Monoclinic Rb2FeAs2O7 from first principles

The starting structure is that of Cs2CuP2O7 (Cc), with Cu replaced by Fe, Cs replaced by Rb, and P replaced by As.

Method
VASP relaxed the atoms and the lattice in PBE+U, with PBE PAW potentials (O, Fe_pv, As, Rb_sv), a 520 eV cutoff, Gaussian smearing of 0.05 eV, U = 5.3 eV on Fe d and 4×4×3 k-points along the computed cell's own vectors. r2SCAN was run once at that geometry, with no U, from the same starting spins. The spins are collinear and spin–orbit coupling is left out, so no moment has an orbital part. An atom's moment is the part within a sphere round it, so the atoms' moments needn't add up to the cell's. In a test, such moments on V to Ni lay typically 0.2 to 0.4 μB from measured ordered moments. In a test, a search of spin orders like the one below ended with antiparallel spins for three in four known antiferromagnets, and with parallel ones for seven in eight ferromagnets.

Computing times, on virtual CPUs of a shared Intel Xeon server
Method | k-points | Work | Runs | Total CPU time
PBE+U (VASP) | 4×4×3 | 1 cell of 24 atoms, relaxed | 5 | 7 h
r2SCAN (VASP) | 4×4×3 | 1 cell of 24 atoms, fixed geometry | 1 | 3.6 h
A total includes any relaxation, mostly from another method's geometry, and further runs for band edges, spin states, other properties or references, whose cells and meshes can differ.

The PBE+U formation energy is against the pure elements, each relaxed by the same method but with no U on Fe. It includes the fitted corrections of Wang et al. (2021) that the Materials Project uses: −0.687 eV for each O and −2.256 eV for each Fe. In a test on known compounds, such values lay typically 0.05 eV per atom from measured enthalpies, and over 0.18 in one case of ten. It doesn't show whether the crystal is stable against other compounds.

Results
Net spin moment of the 24-atom cell: PBE+U gives 0.00 μB, r2SCAN gives 0.00 μB
Formation energy: PBE+U gives −1.897 eV/atom
Volume: PBE+U gives 20.70 Å³ per atom

In PBE+U the state given has antiparallel spins that cancel, and a gap at the computed k-points. Its spins started with sizes of 5 μB on Fe. The crystal was first relaxed from a start with parallel spins, and one other pattern of signs was then tried at that geometry. That lay 2 meV per atom of Fe below the first state, so it was relaxed in its turn and is the one given. The first had parallel spins, with a net moment of 8.00 μB for this cell. So small a difference leaves the true order open. The relaxation kept the symmetry of the atoms and their starting spins. Any distortions of under 0.02 Å were then averaged out.

Structure
The crystal is monoclinic (Cc). Its 24-atom cell in extended XYZ format, in Å:
24
Lattice="3.7119 -6.923 -0.0391 3.7119 6.923 -0.0391 -3.8042 0 9.7071" pbc="T T T"
O 4.062 1.009 3.905
O 2.16 -1.009 8.758
O 1.492 5.352 4.06
O -0.41 -5.352 8.913
O 0.652 2.542 9.53
O 2.554 -2.542 4.676
O -0.608 0.049 1.622
O -2.51 -0.049 6.475
O -2.476 -0.588 9.386
O -0.574 0.588 4.532
O -0.782 -2.751 8.68
O 1.12 2.751 3.826
O 2.947 -3.792 1.546
O 1.045 3.792 6.4
Fe -0.213 1.626 2.819
Fe -2.115 -1.626 7.673
As -1.418 -4.022 9.644
As 0.484 4.022 4.791
As 3.327 -0.108 9.568
As 5.229 0.108 4.715
Rb 3.811 -0.686 1.211
Rb 1.909 0.686 6.065
Rb 3.946 3.75 2.98
Rb 2.044 -3.75 7.833

Spin moments in μB, in the same order of atoms:
PBE+U: 0.00 0.00 0.00 0.00 0.00 0.00 0.02 −0.02 −0.02 0.02 −0.02 0.02 0.02 −0.02 3.73 −3.73 0.00 0.00 0.00 0.00 0.00 0.00 0.00 0.00
r2SCAN: −0.01 0.01 0.00 0.00 0.01 −0.01 0.04 −0.04 −0.05 0.05 −0.05 0.05 0.05 −0.05 3.63 −3.63 0.00 0.00 0.00 0.00 0.00 0.00 0.00 0.00